Computed properties of HfZr2Al (P4/mmm)

This crystal was derived from ScZr2Al (P4/mmm) by replacing Sc by Hf.

Our DFT code relaxed the cell in r2SCAN, with our DFT code's soft PAW datasets, plane waves to 500 eV, Gaussian smearing of 0.1 eV. A copy was also relaxed with the hybrid HSE06 (our DFT code).

Computing times, on virtual CPUs of a shared AMD EPYC server
Method | k-points | One run
r2SCAN (our DFT code) | 9×9×9 | 29 s on 1 CPU
MS2 (GPAW) | 9×9×9 | not given
HSE06 (our DFT code) | 9×9×9 | 39 s on 6 CPUs
One run is the wall time to compute the 4-atom cell from scratch, at fixed geometry with those k-points, plus any analysis of its bands, orbitals and charges, which differs between methods.

The plasma energy is the unscreened one, from the bands' slopes on the Fermi surface, which was sampled on a fine grid of its own, and not on the k-mesh. It is not the plasmon's energy, which is shifted by transitions between bands. Among metals that have been measured, Drude fits to optical data mostly come within 10% of such values for simple and noble metals. They are up to about 40% lower for transition metals and their compounds, and lower still for strongly correlated ones. The mean over directions is a root mean square. Spin-orbit coupling can matter with Hf: in tests on metals with 5d elements, it lowered the plasma energy by 5% typically and 17% at most. The resistivity is only the part that phonons cause in a perfect, ordered crystal, by the Boltzmann equation with harmonic phonons and no thermal expansion. In tests, half of 74 compounds measured 1.1 to 2 times r2SCAN's value, or 1.2 to 2.1 times PBEsol's, in part from their defects. A quarter measured more, carbides often several times as much, and a few about a third less than was computed. Spin-orbit coupling is left out, and can matter with Hf: in tests with Ta, W, Re, Ir and Pt, leaving it out put the resistivity 4 to 36% low. The mean over directions is the inverse of the mean conductivity, and is near a polycrystal's value. HSE06 tends to make a metal's bands too wide and its moments too large, so a GGA is often nearer to measurement.

Method | Formation energy (eV/atom) | Volume per atom (Å³) | Resistivity from phonons at 300 K (mean over directions), in μΩ cm | Drude plasma energy (mean over directions), in eV
r2SCAN | −0.291 | 20.70 | 37.2 | 3.70
HSE06 | −0.260 | 20.74 | n/a | n/a

It has no band gap in r2SCAN, and the states at the Fermi level are mainly Zr d and Hf d. It has none in HSE06 either.

At 0 K, r2SCAN finds no imaginary vibration in a supercell of 108 atoms.

Tetragonal, P4/mmm (No. 123), with a = 4.359 Å, c = 4.359 Å
Al 1c (1/2, 1/2, 0)
Hf 1a (0, 0, 0)
Zr 2e (0, 1/2, 1/2)